Relaxed structures: Rb2TeO4

In Rb2TeO4, one O atom in 20 (next to 2 Te) was replaced by N or F. All runs used one cell of 35 atoms, in which the atoms and the lattice relaxed.

Rb2TeO4 (I4/mmm), relaxed in HSE06:
{"group": "I4/mmm", "cell": {"a": 3.994, "c": 14.27}, "sites": [["O", "4c", 0, 0.5, 0], ["O", "4e", 0, 0, 0.1293], ["Rb", "4e", 0, 0, 0.3421], ["Te", "2a", 0, 0, 0]]}

N substituting for O (next to 2 Te) in Rb2TeO4 (I4/mmm), 1 in 20, spin-polarized, relaxed in r2SCAN:
{"group": "C2/m", "cell": {"a": 12.701, "b": 14.077, "c": 8.982, "beta": 134.91}, "sites": [["N", "2d", 0, 0.5, 0.5], ["O", "2c", 0, 0, 0.5], ["O", "4g", 0, 0.3682, 0], ["O", "4i", 0.1022, 0, 0.8999], ["O", "4i", 0.1057, 0.5, 0.9107], ["O", "4i", 0.1913, 0, 0.2886], ["O", "4i", 0.1986, 0.5, 0.3039], ["O", "8j", 0.0988, 0.1317, 0.3989], ["O", "8j", 0.1973, 0.3679, 0.7961], ["Rb", "4g", 0, 0.1592, 0], ["Rb", "8j", 0.1015, 0.3404, 0.3984], ["Rb", "8j", 0.1999, 0.159, 0.7992], ["Te", "2b", 0, 0.5, 0], ["Te", "4i", 0.1003, 0, 0.3999], ["Te", "4i", 0.2023, 0.5, 0.8039]]}

N substituting for O (next to 2 Te) in Rb2TeO4 (I4/mmm), 1 in 20, spin-polarized, relaxed in PBEsol:
{"group": "C2/m", "cell": {"a": 12.755, "b": 13.958, "c": 9.02, "beta": 134.98}, "sites": [["N", "2c", 0, 0, 0.5], ["O", "2d", 0, 0.5, 0.5], ["O", "4g", 0, 0.3663, 0], ["O", "4i", 0.0976, 0, 0.9059], ["O", "4i", 0.1048, 0.5, 0.9057], ["O", "4i", 0.1954, 0.5, 0.3002], ["O", "4i", 0.2018, 0, 0.3051], ["O", "8j", 0.0982, 0.1341, 0.4018], ["O", "8j", 0.2, 0.3664, 0.7983], ["Rb", "4g", 0, 0.1571, 0], ["Rb", "8j", 0.0993, 0.3431, 0.3993], ["Rb", "8j", 0.2034, 0.1576, 0.8051], ["Te", "2b", 0, 0.5, 0], ["Te", "4i", 0.1007, 0, 0.4002], ["Te", "4i", 0.2005, 0.5, 0.8005]]}

N substituting for O (next to 2 Te) in Rb2TeO4 (I4/mmm), 1 in 20, spin-polarized, relaxed in r2SCAN+rVV10:
{"group": "C2/m", "cell": {"a": 12.652, "b": 13.924, "c": 8.947, "beta": 134.91}, "sites": [["N", "2d", 0, 0.5, 0.5], ["O", "2c", 0, 0, 0.5], ["O", "4g", 0, 0.3668, 0], ["O", "4i", 0.1021, 0, 0.8997], ["O", "4i", 0.106, 0.5, 0.911], ["O", "4i", 0.1911, 0, 0.2881], ["O", "4i", 0.1984, 0.5, 0.3039], ["O", "8j", 0.0989, 0.1331, 0.399], ["O", "8j", 0.1973, 0.3665, 0.7961], ["Rb", "4g", 0, 0.1604, 0], ["Rb", "8j", 0.1014, 0.3393, 0.3985], ["Rb", "8j", 0.1999, 0.1601, 0.7992], ["Te", "2b", 0, 0.5, 0], ["Te", "4i", 0.1003, 0, 0.3998], ["Te", "4i", 0.2023, 0.5, 0.8039]]}

N substituting for O (next to 2 Te) in Rb2TeO4 (I4/mmm), 1 in 20, spin-polarized, relaxed in HSE06:
{"group": "C2/m", "cell": {"a": 12.655, "b": 14.265, "c": 8.951, "beta": 134.87}, "sites": [["N", "2d", 0, 0.5, 0.5], ["O", "2c", 0, 0, 0.5], ["O", "4g", 0, 0.3706, 0], ["O", "4i", 0.1016, 0, 0.8993], ["O", "4i", 0.1058, 0.5, 0.9107], ["O", "4i", 0.1916, 0, 0.2888], ["O", "4i", 0.1984, 0.5, 0.3037], ["O", "8j", 0.0991, 0.1294, 0.3993], ["O", "8j", 0.1978, 0.3703, 0.7967], ["Rb", "4g", 0, 0.1579, 0], ["Rb", "8j", 0.1013, 0.342, 0.3985], ["Rb", "8j", 0.1998, 0.1578, 0.7992], ["Te", "2b", 0, 0.5, 0], ["Te", "4i", 0.1005, 0, 0.4002], ["Te", "4i", 0.2031, 0.5, 0.8052]]}

F substituting for O (next to 2 Te) in Rb2TeO4 (I4/mmm), 1 in 20, relaxed in r2SCAN:
{"group": "C2/m", "cell": {"a": 12.739, "b": 14.035, "c": 9.036, "beta": 133.87}, "sites": [["F", "2d", 0, 0.5, 0.5], ["O", "2c", 0, 0, 0.5], ["O", "4g", 0, 0.3666, 0], ["O", "4i", 0.0945, 0, 0.8934], ["O", "4i", 0.1035, 0.5, 0.9032], ["O", "4i", 0.1981, 0.5, 0.3], ["O", "4i", 0.2012, 0, 0.2994], ["O", "8j", 0.1018, 0.1332, 0.4016], ["O", "8j", 0.2006, 0.3676, 0.8011], ["Rb", "4g", 0, 0.1615, 0], ["Rb", "8j", 0.0982, 0.3433, 0.4], ["Rb", "8j", 0.1985, 0.1596, 0.7958], ["Te", "2b", 0, 0.5, 0], ["Te", "4i", 0.107, 0, 0.4102], ["Te", "4i", 0.2194, 0.5, 0.8289]]}

F substituting for O (next to 2 Te) in Rb2TeO4 (I4/mmm), 1 in 20, relaxed in PBEsol:
{"group": "C2/m", "cell": {"a": 12.791, "b": 13.911, "c": 9.071, "beta": 133.95}, "sites": [["F", "2a", 0, 0, 0], ["O", "2b", 0, 0.5, 0], ["O", "4h", 0, 0.1352, 0.5], ["O", "4i", 0.0945, 0.5, 0.3937], ["O", "4i", 0.103, 0, 0.4024], ["O", "4i", 0.1981, 0, 0.7996], ["O", "4i", 0.2018, 0.5, 0.8002], ["O", "8j", 0.1017, 0.3649, 0.9015], ["O", "8j", 0.1999, 0.1342, 0.3001], ["Rb", "4h", 0, 0.3404, 0.5], ["Rb", "8j", 0.0984, 0.1554, 0.8996], ["Rb", "8j", 0.1985, 0.3422, 0.2959], ["Te", "2c", 0, 0, 0.5], ["Te", "4i", 0.1068, 0.5, 0.9099], ["Te", "4i", 0.2186, 0, 0.3276]]}

F substituting for O (next to 2 Te) in Rb2TeO4 (I4/mmm), 1 in 20, relaxed in r2SCAN+rVV10:
{"group": "C2/m", "cell": {"a": 12.691, "b": 13.893, "c": 9.0, "beta": 133.93}, "sites": [["F", "2d", 0, 0.5, 0.5], ["O", "2c", 0, 0, 0.5], ["O", "4g", 0, 0.3654, 0], ["O", "4i", 0.0942, 0, 0.8931], ["O", "4i", 0.103, 0.5, 0.9023], ["O", "4i", 0.1981, 0.5, 0.2995], ["O", "4i", 0.2017, 0, 0.3002], ["O", "8j", 0.1018, 0.1345, 0.4016], ["O", "8j", 0.2004, 0.3663, 0.8008], ["Rb", "4g", 0, 0.1623, 0], ["Rb", "8j", 0.0983, 0.342, 0.3998], ["Rb", "8j", 0.1985, 0.1606, 0.7961], ["Te", "2b", 0, 0.5, 0], ["Te", "4i", 0.1067, 0, 0.4099], ["Te", "4i", 0.2188, 0.5, 0.828]]}
